Relaxed structures: In2GaAlP4

One point defect at a time was put into In2GaAlP4: Al vacancy; P vacancy (next to 1 Al, 2 Ga and 1 In); Al interstitial. The perfect cell has 32 atoms. Its lattice was held, and the atoms relaxed.

In2GaAlP4 (Pc), relaxed in r2SCAN:
{"group": "Pc", "cell": {"a": 6.979, "b": 8.037, "c": 6.956, "beta": 109.38}, "sites": [["Al", "2a", 0.0001, 0.1251, 0.0004], ["Ga", "2a", 0.9996, 0.3754, 0.4998], ["In", "2a", 0.498, 0.3751, 0.9989], ["In", "2a", 0.4981, 0.1251, 0.4995], ["P", "2a", 0.1098, 0.125, 0.3703], ["P", "2a", 0.1099, 0.375, 0.8699], ["P", "2a", 0.6419, 0.3749, 0.3803], ["P", "2a", 0.6426, 0.125, 0.8809]]}

In2GaAlP4 (Pc), relaxed in PBEsol:
{"group": "Pc", "cell": {"a": 6.95, "b": 8.013, "c": 6.932, "beta": 109.38}, "sites": [["Al", "2a", 0.0008, 0.1252, 0.0007], ["Ga", "2a", 0, 0.3755, 0.5], ["In", "2a", 0.4978, 0.3751, 0.9987], ["In", "2a", 0.4979, 0.1251, 0.4993], ["P", "2a", 0.1098, 0.3753, 0.8696], ["P", "2a", 0.1098, 0.1255, 0.3707], ["P", "2a", 0.6416, 0.375, 0.3802], ["P", "2a", 0.6422, 0.125, 0.8807]]}

A neutral P vacancy (next to 1 Al, 2 Ga and 1 In) in In2GaAlP4 (Pc), 32-atom cell, spin-polarized, relaxed in r2SCAN:
31
Lattice="4.6657 0 6.5655 -2.3131 8.0374 6.5601 -2.3131 -8.0374 6.5601" pbc="T T T"
P -0.032 0.906 2.434
Ga -0.917 2.962 3.386
P -1.244 -5.059 5.65
P -1.237 -0.976 5.658
P 2.447 0.959 5.784
P -1.182 2.985 5.808
In 1.17 -1.038 6.627
In 1.242 2.984 6.642
Ga -2.283 5.005 6.588
P -2.37 1.086 9.011
P -2.371 5.024 9.003
P 1.07 -4.843 9.121
P 1.128 -1.152 9.128
P 1.487 3.046 9.134
In -0.845 -2.945 9.727
In 0.109 -7.062 9.818
Al 3.429 -1.037 9.775
In 0.102 1.04 9.825
In 0.078 5.011 9.853
Al -3.249 -0.927 9.971
P 0.024 -3.022 12.21
P -3.485 -1.003 12.367
P 0.128 1.046 12.354
P 0.159 5.019 12.358
Ga 2.297 -3.018 12.469
Al 2.335 -7.057 13.151
In -1.058 -0.989 13.206
Al 2.329 1.016 13.159
In -1.157 3.046 13.18
P -0.815 -1.053 15.701
Ga 1.081 3.065 16.323

A neutral P vacancy (next to 1 Al, 2 Ga and 1 In) in In2GaAlP4 (Pc), 32-atom cell, spin-polarized, relaxed in PBEsol (doubtful):
31
Lattice="4.6453 0 6.5424 -2.3042 8.0127 6.5379 -2.3042 -8.0127 6.5379" pbc="T T T"
P -0.045 0.925 2.427
Ga -0.881 2.992 3.379
P -1.234 -5.047 5.629
P -1.23 -0.97 5.639
P 2.425 0.955 5.757
P -1.168 2.992 5.793
In 1.161 -1.036 6.608
In 1.245 2.983 6.626
Ga -2.272 4.994 6.578
P -2.349 1.075 8.986
P -2.357 5.011 8.983
P 1.059 -4.816 9.099
P 1.087 -1.184 9.104
P 1.503 3.044 9.109
In -0.89 -2.98 9.676
Al 3.397 -1.042 9.742
In 0.1 -7.04 9.776
In 0.114 1.033 9.789
In 0.079 4.997 9.82
Al -3.227 -0.946 9.938
P 0.011 -3.012 12.135
P -3.47 -1.006 12.331
P 0.125 1.048 12.309
P 0.157 5.005 12.318
Ga 2.286 -3.01 12.419
Al 2.321 -7.034 13.103
Al 2.326 1.017 13.115
In -1.154 3.039 13.141
In -1.049 -0.989 13.155
P -0.813 -1.045 15.645
Ga 1.077 3.056 16.269

A neutral Al interstitial in In2GaAlP4 (Pc), 32-atom cell, relaxed in r2SCAN:
33
Lattice="4.6657 0 6.5655 -2.3131 8.0374 6.5601 -2.3131 -8.0374 6.5601" pbc="T T T"
P -0.083 1.023 2.278
P -0.702 -0.082 5.221
P -1.193 -5.142 5.669
P 2.527 1.011 5.766
P -1.364 3.049 5.8
Al -2.234 -7.085 6.466
Ga -1.947 -1.427 6.508
In 1.286 -1.007 6.56
In 1.04 2.873 6.573
P -2.445 0.946 9.033
P -2.43 4.998 8.974
P 1.285 -5.114 9.065
P 1.232 -1.088 9.074
P 1.251 2.927 9.08
P -2.482 -3.218 9.201
Al 3.538 -0.981 9.646
In -0.043 -7.109 9.831
In -0.024 4.954 9.825
In -0.004 -3.145 9.872
In -0.036 0.941 9.86
Ga 3.434 2.866 9.978
P -3.551 -1.067 12.252
P 0.1 4.968 12.328
P 0.04 -3.181 12.385
P 0.099 0.908 12.357
In -1.16 -1.112 13.149
In -1.138 2.953 13.133
Ga 2.315 5.052 13.129
Al 2.27 1.12 13.207
Al 2.088 -3.655 13.437
P -1.046 -1.077 15.639
Al 1.173 -1.101 16.402
Ga 1.188 2.986 16.398

A neutral Al interstitial in In2GaAlP4 (Pc), 32-atom cell, relaxed in PBEsol:
33
Lattice="4.6453 0 6.5424 -2.3042 8.0127 6.5379 -2.3042 -8.0127 6.5379" pbc="T T T"
P -0.094 1.027 2.272
P -0.695 -0.026 5.199
P -1.173 -5.135 5.631
P 2.505 1.008 5.749
P -1.364 3.055 5.786
Al -2.222 -7.065 6.439
Ga -1.896 -1.457 6.491
In 1.263 -1.007 6.541
In 1.034 2.875 6.546
P -2.423 4.988 8.943
P 1.273 -5.108 9.039
P 1.212 -1.086 9.044
P -2.436 0.939 8.993
P 1.246 2.924 9.045
P -2.47 -3.21 9.175
Al 3.511 -0.979 9.617
In -0.06 -7.092 9.804
In -0.006 -3.14 9.839
In -0.039 0.944 9.82
In -0.029 4.939 9.792
Ga 3.42 2.852 9.954
P -3.531 -1.066 12.203
P 0.053 -3.16 12.343
P 0.097 0.9 12.31
P 0.093 4.956 12.286
In -1.157 -1.108 13.109
In -1.129 2.939 13.093
Ga 2.299 5.055 13.089
Al 2.261 1.121 13.16
Al 2.073 -3.704 13.407
P -1.05 -1.07 15.59
Al 1.174 -1.098 16.333
Ga 1.19 2.978 16.326
